Relaxed structures: Ti2CCl2

In Ti2CCl2, every Ti atom was replaced by Sc, Co or Ga. Each began in the structure of Ti2CCl2, and the atoms and the lattice relaxed within its symmetry.

Ti2CCl2 (P-3m1), relaxed in rVV10 (our DFT code):
{"group": "P-3m1", "cell": {"a": 3.247, "c": 8.63}, "sites": [["C", "1b", 0, 0, 0.5], ["Cl", "2d", "1/3", "2/3", 0.1772], ["Ti", "2d", "1/3", "2/3", 0.6266]]}

Ti2CCl2 (P-3m1), relaxed in r2SCAN+rVV10 (our DFT code):
{"group": "P-3m1", "cell": {"a": 3.214, "c": 8.611}, "sites": [["C", "1b", 0, 0, 0.5], ["Cl", "2d", "1/3", "2/3", 0.1798], ["Ti", "2d", "1/3", "2/3", 0.626]]}

Ti2CCl2 (P-3m1), relaxed in LDA (CP2K):
{"group": "P-3m1", "cell": {"a": 3.157, "c": 8.406}, "sites": [["C", "1b", 0, 0, 0.5], ["Cl", "2d", "1/3", "2/3", 0.1764], ["Ti", "2d", "1/3", "2/3", 0.6282]]}

Co2CCl2 (P-3m1), spin-polarized, relaxed in LDA (CP2K):
{"group": "P-3m1", "cell": {"a": 3.046, "c": 7.886}, "sites": [["C", "1b", 0, 0, 0.5], ["Cl", "2d", "1/3", "2/3", 0.1899], ["Co", "2d", "1/3", "2/3", 0.61]]}

Ga2CCl2 (P-3m1), relaxed in r2SCAN+rVV10 (our DFT code):
{"group": "P-3m1", "cell": {"a": 3.259, "c": 8.608}, "sites": [["C", "1b", 0, 0, 0.5], ["Cl", "2d", "1/3", "2/3", 0.1824], ["Ga", "2d", "1/3", "2/3", 0.6237]]}

Ga2CCl2 (P-3m1), relaxed in LDA (CP2K):
{"group": "P-3m1", "cell": {"a": 3.234, "c": 8.439}, "sites": [["C", "1b", 0, 0, 0.5], ["Cl", "2d", "1/3", "2/3", 0.1774], ["Ga", "2d", "1/3", "2/3", 0.6263]]}

Sc2CCl2 (P-3m1), held on the lattice of Ti2CCl2, relaxed in rVV10 (our DFT code):
{"group": "P-3m1", "cell": {"a": 3.247, "c": 8.63}, "sites": [["C", "1b", 0, 0, 0.5], ["Cl", "2d", "1/3", "2/3", 0.1564], ["Sc", "2d", "1/3", "2/3", 0.6451]]}

Sc2CCl2 (P-3m1), held on the lattice of Ti2CCl2, relaxed in LDA (CP2K):
{"group": "P-3m1", "cell": {"a": 3.158, "c": 8.402}, "sites": [["C", "1b", 0, 0, 0.5], ["Cl", "2d", "1/3", "2/3", 0.1536], ["Sc", "2d", "1/3", "2/3", 0.6472]]}
